Relaxed structures: Hf2Si

In Hf2Si, a fraction x of the Hf atoms was replaced by Zr. Every composition used one cell of 12 atoms with 8 of these sites, and the atoms and the lattice relaxed.

Hf3ZrSi2 (Fmm2), relaxed in r2SCAN (our DFT code):
{"group": "Fmm2", "cell": {"a": 5.199, "b": 9.321, "c": 9.288}, "sites": [["Hf", "4a", 0, 0, 0.8436], ["Hf", "8c", 0, 0.1573, 0.4998], ["Si", "8b", 0.25, 0.25, 0.2503], ["Zr", "4a", 0, 0, 0.1563]]}

Hf3ZrSi2 (Fmm2), relaxed in PBEsol (our DFT code):
{"group": "Fmm2", "cell": {"a": 5.17, "b": 9.245, "c": 9.213}, "sites": [["Hf", "4a", 0, 0, 0.8436], ["Hf", "8c", 0, 0.1573, 0.4998], ["Si", "8b", 0.25, 0.25, 0.2501], ["Zr", "4a", 0, 0, 0.1565]]}

HfZrSi (Ima2), relaxed in PBEsol (our DFT code):
{"group": "Ima2", "cell": {"a": 5.197, "b": 6.54, "c": 6.54}, "sites": [["Hf", "4b", 0.25, 0.6569, 0.0927], ["Si", "4a", 0, 0, 0.2503], ["Zr", "4b", 0.25, 0.1573, 0.907]]}

HfZrSi (Ima2), relaxed in mBEEF (VASP):
{"group": "Ima2", "cell": {"a": 5.202, "b": 6.553, "c": 6.552}, "sites": [["Hf", "4b", 0.25, 0.6568, 0.0926], ["Si", "4a", 0, 0, 0.2509], ["Zr", "4b", 0.25, 0.1569, 0.9065]]}

HfZrSi (Ima2), relaxed in HSE06 (our DFT code):
{"group": "Ima2", "cell": {"a": 5.221, "b": 6.607, "c": 6.607}, "sites": [["Hf", "4b", 0.25, 0.6562, 0.0933], ["Si", "4a", 0, 0, 0.2501], ["Zr", "4b", 0.25, 0.1569, 0.9066]]}

HfZrSi (Ima2), relaxed in optB88-vdW (CP2K):
{"group": "Ima2", "cell": {"a": 5.262, "b": 6.613, "c": 6.614}, "sites": [["Hf", "4b", 0.25, 0.6567, 0.0927], ["Si", "4a", 0, 0, 0.2505], ["Zr", "4b", 0.25, 0.1572, 0.9068]]}

HfZr7Si4 (Amm2), relaxed in PBEsol (our DFT code):
{"group": "Amm2", "cell": {"a": 5.242, "b": 9.261, "c": 9.28}, "sites": [["Hf", "2a", 0, 0, 0.3421], ["Si", "8f", 0.2499, 0.2495, 0.2501], ["Zr", "2a", 0, 0, 0.658], ["Zr", "2b", 0.5, 0, 0.1572], ["Zr", "2b", 0.5, 0, 0.8427], ["Zr", "4d", 0, 0.1574, 0.0001], ["Zr", "4e", 0.5, 0.1566, 0.4997]]}

Zr2Si (I4/mcm), relaxed in optB88-vdW (CP2K):
{"group": "I4/mcm", "cell": {"a": 6.641, "c": 5.335}, "sites": [["Si", "4a", 0, 0, 0.25], ["Zr", "8h", 0.1574, 0.3426, 0.5]]}
